Ti2SiGe (C2/m)

The starting structure is that of TiSi (Pmm2), with half of the Si replaced by Ge in one ordered arrangement.

Structure relaxed by PBEsol in the program GPAW.

Computing times, on virtual CPUs of a shared server
Method | k-points | One run
PBEsol (GPAW) | 12×12×5 | 91 s on 2 CPUs
One run is the wall time to compute the 4-atom cell from scratch, at fixed geometry with those k-points, plus any analysis of its bands, orbitals and charges, which differs between methods.

The density of states is a broadened average over interpolated bands, and can be 20% or more from the value at the Fermi level itself. The Fermi velocity is from interpolated bands, which at times puts it 10 to 20% too low.

The crystal is monoclinic (C2/m). Its primitive cell in POSCAR format:
Ti2SiGe
1.0
-2.1803 1.8185 -0.0993
-2.1803 -1.8185 -0.0993
0.3098 0 7.5336
Si Ti Ge
1 2 1
Direct
0.5508 0.5508 0.25
0.0547 0.0547 0.4916
0.0468 0.0468 0.0084
0.5508 0.5508 0.75

Property | PBEsol
Formation energy (eV/atom) | −0.579
Volume per atom (Å³) | 14.91
Density of states at E_F (states/eV per atom) | 0.50
Highest phonon at Γ (cm⁻¹) | 374
Mean Fermi velocity (10⁵ m/s) | 3.6

It has no band gap in PBEsol, and the states at the Fermi level are mainly Ti d. The machine-learned potential SevenNet-0 has no result, as it relaxes the parent to another structure.

At 0 K, PBEsol finds no imaginary vibration at the zone centre.